Relaxed structures: W2MoReS8

One point defect at a time was put into W2MoReS8: S vacancy (site 1 of 4); Mo interstitial. The perfect cell has 24 atoms. Its lattice was held, and the atoms relaxed.

W2MoReS8 (Imm2), relaxed in r2SCAN+rVV10:
{"group": "Imm2", "cell": {"a": 3.162, "b": 24.882, "c": 5.506}, "sites": [["Mo", "2b", 0, 0.5, 0.315], ["Re", "2a", 0, 0, 0.353], ["S", "4d", 0, 0.0646, 0.6671], ["S", "4d", 0, 0.1872, 0.3327], ["S", "4d", 0, 0.3128, 0.3332], ["S", "4d", 0, 0.44, 0.6673], ["W", "4d", 0, 0.25, 0.666]]}

W2MoReS8 (Imm2), relaxed in rVV10:
{"group": "Imm2", "cell": {"a": 3.205, "b": 24.877, "c": 5.581}, "sites": [["Mo", "2b", 0, 0.5, 0.6854], ["Re", "2a", 0, 0, 0.6467], ["S", "4d", 0, 0.0656, 0.3325], ["S", "4d", 0, 0.1862, 0.6674], ["S", "4d", 0, 0.3137, 0.6668], ["S", "4d", 0, 0.4391, 0.3332], ["W", "4d", 0, 0.25, 0.3341]]}

A neutral S vacancy (site 1 of 4) in W2MoReS8 (Imm2), 24-atom cell, relaxed in r2SCAN+rVV10:
23
Lattice="-6.3241 0 0 -3.162 0 5.5061 1.581 12.4409 2.753" pbc="T T T"
Mo -4.708 0.01 0.908
Mo -1.616 0.01 0.908
S -6.324 1.551 1.828
W -3.162 6.207 1.835
W 0 6.204 1.835
Re -6.324 0.026 3.659
S -6.325 4.643 3.669
S -3.162 4.643 3.667
S -6.324 7.769 3.668
S -3.162 7.77 3.669
S -7.909 1.536 4.549
S -4.739 1.536 4.549
W -4.743 6.205 4.587
W -1.581 6.207 4.588
S -4.743 10.932 4.589
S -1.581 10.929 4.638
S -7.903 4.643 6.422
S -4.745 4.642 6.422
S -7.906 7.77 6.422
S -4.742 7.767 6.421
Re -1.581 12.379 6.48
S -6.302 10.918 7.358
S -3.184 10.918 7.358

A neutral S vacancy (site 1 of 4) in W2MoReS8 (Imm2), 24-atom cell, relaxed in rVV10:
23
Lattice="-6.4094 0 0 -3.2047 0 5.5811 1.6023 12.4385 2.7906" pbc="T T T"
Mo -4.779 0.01 0.925
Mo -1.629 0.01 0.926
S -6.409 1.579 1.855
W -3.205 6.205 1.86
W 0 6.202 1.86
Re -6.41 0.029 3.707
S -6.41 4.619 3.72
S -3.204 4.618 3.717
S -6.409 7.79 3.718
S -3.205 7.791 3.719
S -8.016 1.561 4.615
S -4.803 1.561 4.616
W -4.807 6.203 4.65
W -1.602 6.205 4.651
S -4.806 10.906 4.653
S -1.602 10.91 4.695
S -8.009 4.618 6.509
S -4.809 4.617 6.51
S -8.012 7.791 6.51
S -4.806 7.788 6.509
Re -1.603 12.386 6.559
S -6.388 10.896 7.455
S -3.227 10.897 7.456

A neutral Mo interstitial in W2MoReS8 (Imm2), 24-atom cell, relaxed in r2SCAN+rVV10 (doubtful: the cells may differ in a second way, such as a distortion that only some of them made, so their differences needn't come from the stated change):
25
Lattice="-6.3241 0 0 -3.162 0 5.5061 1.581 12.4409 2.753" pbc="T T T"
W -3.953 6.287 1.394
W -0.812 6.292 1.393
Mo -7.009 0.082 1.472
Mo -4.08 0.083 1.47
S -2.382 1.691 2.246
S -5.543 1.757 2.314
S -3.97 4.717 3.231
S -0.795 4.72 3.231
S -3.965 7.856 3.231
S -0.8 7.86 3.233
Re -5.542 0.083 3.961
Re -2.381 0.146 4.135
Mo -2.383 3.02 4.138
W -5.544 6.293 4.17
W -2.383 6.311 4.152
S -7.033 1.732 5.105
S -4.057 1.732 5.105
S -3.961 10.861 5.057
S -0.801 11.028 5.093
S -5.543 4.724 5.989
S -2.383 4.712 5.989
S -5.546 7.871 5.991
S -2.381 7.853 5.988
S -5.543 11.073 7.788
S -2.38 11.072 7.787

A neutral Mo interstitial in W2MoReS8 (Imm2), 24-atom cell, relaxed in rVV10 (doubtful: the cells may differ in a second way, such as a distortion that only some of them made, so their differences needn't come from the stated change):
25
Lattice="-6.4094 0 0 -3.2047 0 5.5811 1.6023 12.4385 2.7906" pbc="T T T"
Mo -7.104 0.035 1.485
Mo -4.129 0.037 1.483
S -5.617 1.732 2.341
S -2.412 1.686 2.269
S -4.028 4.734 3.276
S -0.803 4.737 3.275
S -4.019 7.915 3.276
S -0.812 7.92 3.28
Re -5.616 0.032 4.013
Re -2.415 0.1 4.192
Mo -2.416 3.006 4.199
W -5.62 6.334 4.231
W -2.416 6.35 4.211
S -4.013 10.796 5.117
S -7.119 1.732 5.177
S -4.116 1.733 5.18
S -0.811 10.966 5.159
S -5.618 4.739 6.072
S -2.416 4.729 6.077
S -5.623 7.934 6.075
S -2.413 7.912 6.072
W -7.21 6.327 6.995
W -4.03 6.333 6.994
S -5.619 11.007 7.892
S -2.413 11.004 7.894
